Relaxed structures: AgCuClBr

Films of AgCuClBr with (11-20) faces were cut to different thicknesses. Each has the bulk's composition, and bare surfaces. Indices refer to the conventional cell of the ordered crystal (P3m1). The in-plane lattice was held at the bulk's, and all atoms relaxed.

The (11-20) surface of AgCuClBr (P3m1), 4.0 Å film, relaxed in PBEsol (GPAW):
8
Lattice="6.8372 0 0 0 6.9038 0 0 0 14.9859" pbc="T T F"
Cl 6.527 5.665 6.256
Br 3.383 3.523 6.425
Cu 4.517 5.512 7.136
Ag 0.957 3.71 7.246
Ag 0.957 0.258 7.74
Cu 4.517 2.06 7.85
Br 3.383 0.071 8.561
Cl 6.527 2.214 8.729

The (11-20) surface of AgCuClBr (P3m1), 6.0 Å film, relaxed in PBEsol (GPAW):
12
Lattice="6.8372 0 0 0 6.9038 0 0 0 16.9717" pbc="T T F"
Br 3.489 3.038 6.322
Cl 6.296 5.732 6.49
Ag 1.369 4.3 7.044
Cu 4.176 5.083 7.23
Br 3.401 0.066 8.486
Cl 6.802 2.4 8.486
Cu 4.563 2.758 8.486
Ag 0.724 6.796 8.486
Cu 4.176 5.083 9.742
Ag 1.369 4.3 9.928
Cl 6.296 5.732 10.482
Br 3.489 3.038 10.649

The (11-20) surface of AgCuClBr (P3m1), 7.9 Å film, relaxed in PBEsol (GPAW):
16
Lattice="6.8372 0 0 0 6.9038 0 0 0 18.9576" pbc="T T F"
Br 3.422 3.159 6.253
Cl 6.304 5.684 6.873
Ag 1.459 4.358 7.41
Cu 4.175 5.027 7.47
Cl 6.664 2.214 8.147
Cu 4.45 2.549 8.363
Br 3.469 0.103 8.619
Ag 0.824 6.824 8.802
Ag 0.824 3.372 10.155
Br 3.469 3.555 10.338
Cu 4.45 6 10.595
Cl 6.664 5.665 10.811
Ag 1.459 0.906 11.547
Cu 4.175 1.575 11.488
Cl 6.304 2.232 12.085
Br 3.422 6.611 12.704
